Relaxed structures: Sc2Pt4AlSi

In Sc2Pt4AlSi, one Pt atom in 24 (next to 2 Al, 4 Pt, 4 Sc and 1 Si) was replaced by Zn or Ag. All runs used one cell of 48 atoms, in which the atoms and the lattice relaxed.

Sc2Pt4AlSi (Amm2), relaxed in r2SCAN:
{"group": "Amm2", "cell": {"a": 7.103, "b": 3.576, "c": 10.153}, "sites": [["Al", "2a", 0, 0, 0.7192], ["Pt", "4c", 0.2058, 0, 0.3191], ["Pt", "4c", 0.3018, 0, 0.5891], ["Sc", "2a", 0, 0, 0.9978], ["Sc", "2b", 0.5, 0, 0.9096], ["Si", "2b", 0.5, 0, 0.1887]]}

Sc2Pt4AlSi (Amm2), relaxed in PBEsol:
{"group": "Amm2", "cell": {"a": 7.083, "b": 3.567, "c": 10.046}, "sites": [["Al", "2a", 0, 0, 0.7193], ["Pt", "4c", 0.2055, 0, 0.3196], ["Pt", "4c", 0.302, 0, 0.589], ["Sc", "2a", 0, 0, 0.9989], ["Sc", "2b", 0.5, 0, 0.9078], ["Si", "2b", 0.5, 0, 0.1882]]}

Sc2Pt4AlSi (Amm2), relaxed in HSE06:
{"group": "Amm2", "cell": {"a": 7.127, "b": 3.515, "c": 10.246}, "sites": [["Al", "2a", 0, 0, 0.7165], ["Pt", "4c", 0.2061, 0, 0.3194], ["Pt", "4c", 0.3022, 0, 0.5891], ["Sc", "2a", 0, 0, 0.994], ["Sc", "2b", 0.5, 0, 0.9129], ["Si", "2b", 0.5, 0, 0.1911]]}

Zn substituting for Pt (next to 2 Al, 4 Pt, 4 Sc and 1 Si) in Sc2Pt4AlSi (Amm2), 1 in 24, relaxed in r2SCAN:
48
Lattice="-0.0004 0 -10.0935 -7.1061 5.394 5.0465 7.1061 5.394 -5.0465" pbc="T T T"
Si 3.53 3.597 -11.982
Si 3.53 7.191 -11.982
Pt 2.136 1.675 -11.096
Pt 2.136 9.113 -11.096
Pt 2.138 5.394 -11.008
Pt 4.962 5.394 -10.975
Sc 0.028 3.593 -10.083
Sc 0.028 7.195 -10.083
Sc 3.548 3.588 -9.163
Sc 3.548 7.2 -9.163
Pt -1.465 1.783 -8.256
Pt 1.467 1.773 -8.282
Pt -1.438 5.394 -8.29
Pt 1.48 5.394 -8.265
Pt -1.465 9.005 -8.256
Pt 1.467 9.015 -8.282
Pt 5.736 5.394 -8.246
Al 0.01 3.582 -7.283
Al 0.01 7.206 -7.283
Si -3.404 5.394 -6.897
Si 3.562 5.394 -6.932
Pt 2.135 3.587 -5.955
Pt 2.135 7.201 -5.955
Pt -2.138 3.546 -5.948
Pt -2.138 7.242 -5.948
Sc -0.029 1.826 -5.042
Sc 0 5.394 -5.039
Sc 7.064 5.394 -5.019
Sc -0.029 8.962 -5.042
Sc -3.557 5.394 -4.117
Sc 3.532 5.394 -4.113
Pt -1.482 3.624 -3.22
Pt 1.454 3.565 -3.214
Pt -1.482 7.164 -3.22
Pt 1.454 7.223 -3.214
Al -0.055 1.844 -2.207
Al -7.094 5.394 -2.194
Al 0.004 5.394 -2.225
Al -0.055 8.944 -2.207
Si -3.571 3.61 -1.89
Si -3.571 7.178 -1.89
Pt -2.166 1.805 -0.899
Pt -2.153 5.394 -0.907
Pt -2.166 8.982 -0.899
Pt -4.978 5.394 -0.79
Sc -3.506 3.564 0.932
Sc -3.506 7.224 0.932
Zn -5.652 5.394 1.797

Zn substituting for Pt (next to 2 Al, 4 Pt, 4 Sc and 1 Si) in Sc2Pt4AlSi (Amm2), 1 in 24, relaxed in PBEsol:
48
Lattice="-0.0015 0 -9.9915 -7.0843 5.3785 4.9948 7.0843 5.3785 -4.9948" pbc="T T T"
Si 3.519 3.587 -11.856
Si 3.519 7.17 -11.856
Pt 2.131 1.683 -10.97
Pt 2.131 9.074 -10.97
Pt 2.132 5.379 -10.896
Pt 4.945 5.379 -10.865
Sc 0.024 3.583 -9.992
Sc 0.024 7.174 -9.992
Sc 3.536 3.579 -9.054
Sc 3.536 7.178 -9.054
Pt -1.46 1.777 -8.177
Pt 1.459 1.77 -8.205
Pt -1.435 5.379 -8.21
Pt 1.47 5.379 -8.185
Pt 5.711 5.379 -8.169
Pt -1.46 8.98 -8.177
Pt 1.459 8.987 -8.205
Al 0.007 3.572 -7.211
Al 0.007 7.185 -7.211
Si 3.549 5.379 -6.857
Si -3.411 5.379 -6.829
Pt -2.135 3.54 -5.888
Pt 2.13 3.575 -5.894
Pt -2.135 7.217 -5.888
Pt 2.13 7.182 -5.894
Sc -0.032 1.822 -5.001
Sc -0.001 5.379 -4.999
Sc 7.041 5.379 -4.976
Sc -0.032 8.935 -5.001
Sc -3.542 5.379 -4.06
Sc 3.522 5.379 -4.055
Pt -1.474 3.609 -3.192
Pt 1.448 3.555 -3.187
Pt -1.474 7.148 -3.192
Pt 1.448 7.202 -3.187
Al -0.049 1.831 -2.186
Al -7.072 5.379 -2.173
Al 0.004 5.379 -2.205
Al -0.049 8.926 -2.186
Si -3.559 3.598 -1.867
Si -3.559 7.159 -1.867
Pt -2.16 1.799 -0.888
Pt -2.146 5.379 -0.898
Pt -2.16 8.958 -0.888
Pt -4.956 5.379 -0.797
Sc -3.495 3.557 0.939
Sc -3.495 7.2 0.939
Zn -5.631 5.379 1.765

Zn substituting for Pt (next to 2 Al, 4 Pt, 4 Sc and 1 Si) in Sc2Pt4AlSi (Amm2), 1 in 24, relaxed in HSE06:
48
Lattice="-0.0034 0 -10.1539 -7.1211 5.3298 5.0746 7.1211 5.3298 -5.0746" pbc="T T T"
Sc 7.081 5.33 -15.175
Si 3.532 3.556 -12.075
Si 3.532 7.104 -12.075
Pt 2.146 1.655 -11.166
Pt 2.146 9.005 -11.166
Pt 2.138 5.33 -11.076
Pt 4.962 5.33 -11.042
Sc 0.025 3.55 -10.112
Sc 0.025 7.11 -10.112
Sc 3.549 3.546 -9.241
Sc 3.549 7.114 -9.241
Pt 1.468 1.748 -8.33
Pt -1.474 1.763 -8.308
Pt -1.446 5.33 -8.335
Pt 1.479 5.33 -8.314
Pt 5.742 5.33 -8.294
Pt -1.474 8.896 -8.308
Pt 1.468 8.912 -8.33
Al 0.01 3.536 -7.305
Al 0.01 7.124 -7.305
Si 3.563 5.33 -6.989
Si -3.399 5.33 -6.943
Pt -2.145 3.494 -5.985
Pt 2.142 3.539 -5.994
Pt 2.142 7.12 -5.994
Pt -2.145 7.166 -5.985
Sc -0.035 1.807 -5.044
Sc -0.002 5.33 -5.042
Sc -0.035 8.853 -5.044
Sc -3.563 5.33 -4.164
Sc 3.54 5.33 -4.163
Pt 1.455 3.523 -3.234
Pt -1.488 3.582 -3.241
Pt -1.488 7.078 -3.241
Pt 1.455 7.137 -3.234
Al -0.059 1.826 -2.197
Al -7.118 5.33 -2.189
Al 0 5.33 -2.217
Al -0.059 8.833 -2.197
Si -3.577 3.568 -1.922
Si -3.577 7.092 -1.922
Pt -2.173 1.782 -0.907
Pt -2.16 5.33 -0.913
Pt -2.173 8.878 -0.907
Pt -4.985 5.33 -0.81
Sc -3.509 3.518 0.912
Sc -3.509 7.141 0.912
Zn -5.662 5.33 1.798

Ag substituting for Pt (next to 2 Al, 4 Pt, 4 Sc and 1 Si) in Sc2Pt4AlSi (Amm2), 1 in 24, relaxed in r2SCAN:
48
Lattice="-0.0013 0 -10.1465 -7.1157 5.3765 5.0723 7.1157 5.3765 -5.0723" pbc="T T T"
Sc 7.091 5.376 -15.186
Si 3.539 3.583 -12.057
Si 3.539 7.17 -12.057
Pt 2.144 1.739 -11.09
Pt 2.149 5.376 -11.063
Pt 2.144 9.014 -11.09
Pt 4.972 5.376 -11.04
Sc 0.017 3.586 -10.126
Sc 0.017 7.167 -10.126
Sc 3.551 3.583 -9.225
Sc 3.551 7.17 -9.225
Pt -1.47 1.78 -8.301
Pt 1.461 1.79 -8.323
Pt -1.452 5.376 -8.319
Pt 1.471 5.376 -8.313
Pt 5.68 5.376 -8.294
Pt -1.47 8.973 -8.301
Pt 1.461 8.963 -8.323
Al 0.003 3.577 -7.309
Al 0.003 7.176 -7.309
Si 3.554 5.376 -6.976
Si -3.45 5.376 -6.926
Pt -2.139 3.546 -5.973
Pt 2.139 3.58 -5.982
Pt -2.139 7.207 -5.973
Pt 2.139 7.173 -5.982
Sc -0.029 1.815 -5.066
Sc -0.003 5.376 -5.056
Sc -0.029 8.938 -5.066
Sc -3.572 5.376 -4.14
Sc 3.538 5.376 -4.145
Pt -1.48 3.607 -3.237
Pt 1.457 3.552 -3.237
Pt -1.48 7.146 -3.237
Pt 1.457 7.201 -3.237
Al -0.05 1.827 -2.209
Al -7.103 5.376 -2.214
Al 0.013 5.376 -2.234
Al -0.05 8.926 -2.209
Si -3.567 3.586 -1.913
Si -3.567 7.167 -1.913
Pt -2.167 1.795 -0.894
Pt -4.948 5.376 -0.907
Pt -2.13 5.376 -0.902
Pt -2.167 8.958 -0.894
Sc -3.507 3.561 0.912
Sc -3.507 7.192 0.912
Ag -5.648 5.376 1.816

Ag substituting for Pt (next to 2 Al, 4 Pt, 4 Sc and 1 Si) in Sc2Pt4AlSi (Amm2), 1 in 24, relaxed in PBEsol:
48
Lattice="-0.0012 0 -10.0394 -7.0933 5.3622 5.0188 7.0933 5.3622 -5.0188" pbc="T T T"
Sc 7.07 5.362 -15.036
Si 3.529 3.575 -11.924
Si 3.529 7.15 -11.924
Pt 2.139 1.741 -10.968
Pt 2.139 8.984 -10.968
Pt 2.143 5.362 -10.944
Pt 4.954 5.362 -10.924
Sc 0.015 3.576 -10.031
Sc 0.015 7.148 -10.031
Sc 3.539 3.574 -9.11
Sc 3.539 7.151 -9.11
Pt -1.462 1.774 -8.218
Pt 1.455 1.784 -8.24
Pt -1.448 5.362 -8.237
Pt 1.462 5.362 -8.229
Pt 5.658 5.362 -8.214
Pt 1.455 8.94 -8.24
Pt -1.462 8.951 -8.218
Al 0.002 3.568 -7.235
Al 0.002 7.156 -7.235
Si -3.452 5.362 -6.854
Si 3.541 5.362 -6.898
Pt -2.135 3.539 -5.911
Pt 2.134 3.568 -5.918
Pt -2.135 7.185 -5.911
Pt 2.134 7.156 -5.918
Sc -0.029 1.81 -5.023
Sc -0.002 5.362 -5.014
Sc -0.029 8.914 -5.023
Sc -3.557 5.362 -4.08
Sc 3.528 5.362 -4.084
Pt 1.451 3.545 -3.208
Pt -1.471 3.594 -3.208
Pt -1.471 7.131 -3.208
Pt 1.451 7.179 -3.208
Al -0.044 1.816 -2.189
Al -7.08 5.362 -2.191
Al 0.012 5.362 -2.212
Al -0.044 8.909 -2.189
Si -3.553 3.576 -1.888
Si -3.553 7.149 -1.888
Pt -2.16 1.788 -0.885
Pt -4.931 5.362 -0.898
Pt -2.128 5.362 -0.895
Pt -2.16 8.936 -0.885
Sc -3.497 3.552 0.921
Sc -3.497 7.173 0.921
Ag -5.631 5.362 1.795

Ag substituting for Pt (next to 2 Al, 4 Pt, 4 Sc and 1 Si) in Sc2Pt4AlSi (Amm2), 1 in 24, relaxed in HSE06:
48
Lattice="-0.0039 0 -10.2115 -7.1315 5.3069 5.103 7.1315 5.3069 -5.103" pbc="T T T"
Sc 7.108 5.307 -15.251
Si 3.541 3.538 -12.157
Si 3.541 7.076 -12.157
Pt 2.155 1.713 -11.165
Pt 2.155 8.901 -11.165
Pt 2.15 5.307 -11.135
Pt 4.973 5.307 -11.113
Sc 0.013 3.538 -10.161
Sc 0.013 7.076 -10.161
Sc 3.553 3.537 -9.31
Sc 3.553 7.077 -9.31
Pt -1.477 1.759 -8.356
Pt 1.462 1.764 -8.377
Pt -1.461 5.307 -8.37
Pt 1.47 5.307 -8.366
Pt 1.462 8.849 -8.377
Pt -1.477 8.855 -8.356
Pt 5.687 5.307 -8.347
Al 0.003 3.529 -7.333
Al 0.003 7.084 -7.333
Si -3.449 5.307 -6.982
Si 3.558 5.307 -7.041
Pt -2.146 3.492 -6.012
Pt 2.148 3.533 -6.022
Pt -2.146 7.122 -6.012
Pt 2.148 7.081 -6.022
Sc -0.032 1.791 -5.069
Sc -0.005 5.307 -5.058
Sc -0.032 8.823 -5.069
Sc -3.576 5.307 -4.19
Sc 3.548 5.307 -4.199
Pt 1.457 3.512 -3.258
Pt -1.485 3.555 -3.258
Pt -1.485 7.059 -3.258
Pt 1.457 7.102 -3.258
Al -0.047 1.802 -2.2
Al -7.125 5.307 -2.207
Al 0.006 5.307 -2.224
Al -0.047 8.812 -2.2
Si -3.576 3.538 -1.947
Si -3.576 7.076 -1.947
Pt -2.173 1.77 -0.904
Pt -4.958 5.307 -0.919
Pt -2.141 5.307 -0.912
Pt -2.173 8.844 -0.904
Sc -3.516 3.513 0.89
Sc -3.516 7.101 0.89
Ag -5.656 5.307 1.822
